Relaxed structures: SiGe

Biaxial strain was applied to SiGe in the (110) plane. Positive strain is tensile. The atoms and the rest of the lattice relaxed, so that the only stress is the imposed one.

SiGe (F-43m), relaxed in AM05 (SIESTA):
{"group": "F-43m", "cell": {"a": 5.579}, "sites": [["Ge", "4a", 0, 0, 0], ["Si", "4d", 0.25, 0.25, 0.75]]}

SiGe (F-43m), -1% biaxial strain in the (110) plane, relaxed in r2SCAN (VASP):
{"group": "Imm2", "cell": {"a": 3.881, "b": 3.938, "c": 5.488}, "sites": [["Ge", "2a", 0, 0, 0.9991], ["Si", "2b", 0, 0.5, 0.7509]]}

SiGe (F-43m), -1% biaxial strain in the (110) plane, relaxed in PBEsol (Quantum ESPRESSO):
{"group": "Imm2", "cell": {"a": 3.877, "b": 3.936, "c": 5.483}, "sites": [["Ge", "2a", 0, 0, 0.999], ["Si", "2b", 0, 0.5, 0.751]]}

SiGe (F-43m), -1% biaxial strain in the (110) plane, relaxed in LDA (VASP):
{"group": "Imm2", "cell": {"a": 3.869, "b": 3.928, "c": 5.471}, "sites": [["Ge", "2a", 0, 0, 0.9989], ["Si", "2b", 0, 0.5, 0.7511]]}

SiGe (F-43m), -1% biaxial strain in the (110) plane, relaxed in AM05 (SIESTA):
{"group": "Imm2", "cell": {"a": 3.905, "b": 3.964, "c": 5.523}, "sites": [["Ge", "2a", 0, 0, 0.999], ["Si", "2b", 0, 0.5, 0.751]]}

SiGe (F-43m), +1% biaxial strain in the (110) plane, relaxed in r2SCAN (VASP):
{"group": "Imm2", "cell": {"a": 3.904, "b": 3.959, "c": 5.599}, "sites": [["Ge", "2a", 0, 0, 0.0008], ["Si", "2b", 0, 0.5, 0.2492]]}

SiGe (F-43m), +1% biaxial strain in the (110) plane, relaxed in PBEsol (Quantum ESPRESSO):
{"group": "Imm2", "cell": {"a": 3.899, "b": 3.955, "c": 5.594}, "sites": [["Ge", "2a", 0, 0, 0.9991], ["Si", "2b", 0, 0.5, 0.7509]]}

SiGe (F-43m), +1% biaxial strain in the (110) plane, relaxed in LDA (VASP):
{"group": "Imm2", "cell": {"a": 3.89, "b": 3.947, "c": 5.582}, "sites": [["Ge", "2a", 0, 0, 0.9991], ["Si", "2b", 0, 0.5, 0.7509]]}

SiGe (F-43m), +1% biaxial strain in the (110) plane, relaxed in AM05 (SIESTA):
{"group": "Imm2", "cell": {"a": 3.929, "b": 3.984, "c": 5.635}, "sites": [["Ge", "2a", 0, 0, 0.9991], ["Si", "2b", 0, 0.5, 0.7509]]}

SiGe (F-43m), +2% biaxial strain in the (110) plane, relaxed in r2SCAN (VASP):
{"group": "Imm2", "cell": {"a": 3.89, "b": 3.998, "c": 5.654}, "sites": [["Ge", "2a", 0, 0, 0.9985], ["Si", "2b", 0, 0.5, 0.7515]]}

SiGe (F-43m), +2% biaxial strain in the (110) plane, relaxed in PBEsol (Quantum ESPRESSO):
{"group": "Imm2", "cell": {"a": 3.883, "b": 3.994, "c": 5.649}, "sites": [["Ge", "2a", 0, 0, 0.0017], ["Si", "2b", 0, 0.5, 0.2483]]}

SiGe (F-43m), +2% biaxial strain in the (110) plane, relaxed in LDA (VASP):
{"group": "Imm2", "cell": {"a": 3.874, "b": 3.986, "c": 5.637}, "sites": [["Ge", "2a", 0, 0, 0.9983], ["Si", "2b", 0, 0.5, 0.7517]]}

SiGe (F-43m), +2% biaxial strain in the (110) plane, relaxed in AM05 (SIESTA):
{"group": "Imm2", "cell": {"a": 3.915, "b": 4.024, "c": 5.691}, "sites": [["Ge", "2a", 0, 0, 0.9984], ["Si", "2b", 0, 0.5, 0.7516]]}

SiGe (F-43m), +2% biaxial strain in the (110) plane, other dimensions held, relaxed in r2SCAN (VASP):
{"group": "Imm2", "cell": {"a": 3.92, "b": 3.998, "c": 5.654}, "sites": [["Ge", "2a", 0, 0, 0.9989], ["Si", "2b", 0, 0.5, 0.7511]]}

SiGe (F-43m), +2% biaxial strain in the (110) plane, other dimensions held, relaxed in PBEsol (Quantum ESPRESSO):
{"group": "Imm2", "cell": {"a": 3.916, "b": 3.994, "c": 5.649}, "sites": [["Ge", "2a", 0, 0, 0.0011], ["Si", "2b", 0, 0.5, 0.2489]]}

SiGe (F-43m), +2% biaxial strain in the (110) plane, other dimensions held, relaxed in LDA (VASP):
{"group": "Imm2", "cell": {"a": 3.908, "b": 3.986, "c": 5.637}, "sites": [["Ge", "2a", 0, 0, 0.9988], ["Si", "2b", 0, 0.5, 0.7512]]}

SiGe (F-43m), +2% biaxial strain in the (110) plane, other dimensions held, relaxed in AM05 (SIESTA):
{"group": "Imm2", "cell": {"a": 3.945, "b": 4.024, "c": 5.691}, "sites": [["Ge", "2a", 0, 0, 0.9989], ["Si", "2b", 0, 0.5, 0.7511]]}
